Crystal record: HZn2PSe5 (P-1)

HZn2PSe5 was derived from HZn2PO5 (P-1) by replacing O by Se.

Structure relaxed by r2SCAN in the program VASP. Also run on that structure: the hybrid HSE06@PBE (GPAW). Relaxed separately: PBEsol (Quantum ESPRESSO).

Computing times, on virtual CPUs of a shared Intel Xeon server
Method | k-points | One run
r2SCAN (VASP) | 3×3×3 | not given
r2SCAN (GPAW) | 3×3×3 | 29 min on 8 CPUs
PBEsol (Quantum ESPRESSO) | 3×3×3 | not given
mBJ (VASP) | 3×3×3 | not given
HSE06@PBE (GPAW) | 2×2×2 | 5.2 min on 6 CPUs
One run is the wall time to compute the 18-atom cell from scratch, at fixed geometry with those k-points, plus any analysis of its bands, orbitals and charges, which differs between methods.

An atom moved by 1.6 Å as the cell relaxed, so its bonds may not be those that it was built with. The formation energy's elemental references include orthorhombic P.

Property | Method and value
Band gap (eV) | r2SCAN gives 2.11, HSE06@PBE gives 2.71, PBEsol gives 1.54
Formation energy (eV/atom) | r2SCAN gives −0.350, PBEsol gives −0.247
Volume per atom (Å³) | r2SCAN gives 25.38, PBEsol gives 23.51
Harmonic-mean electron mass (m_e) | PBEsol gives 1.132

In r2SCAN the gap is nearly direct; the valence edge is mainly Se p; the conduction edge is mainly Se p and P s. The machine-learned potential SevenNet-0 disagrees on the volume per atom, giving 29.55 Å³.

At 0 K, the machine-learned potential SevenNet-0 finds almost no stiffness against one strain.

The crystal is triclinic (P-1). Its primitive cell in POSCAR format:
HZn2PSe5
1.0
6.5389 -0.0665 0.2623
0.3226 8.013 0.1065
1.9395 1.938 8.8164
H Se P Zn
2 10 2 4
Direct
0.5561 0.8487 0.762
0.4439 0.1513 0.238
0.778 0.9792 0.8993
0.222 0.0208 0.1007
0.9699 0.4007 0.8606
0.0301 0.5993 0.1394
0.5321 0.3441 0.714
0.4679 0.6559 0.286
0.9431 0.7579 0.4887
0.0569 0.2421 0.5113
0.3794 0.8449 0.6887
0.6206 0.1551 0.3113
0.8432 0.2427 0.7339
0.1568 0.7573 0.2661
0.377 0.1624 0.5961
0.623 0.8376 0.4039
0.1113 0.8469 0.9266
0.8887 0.1531 0.0734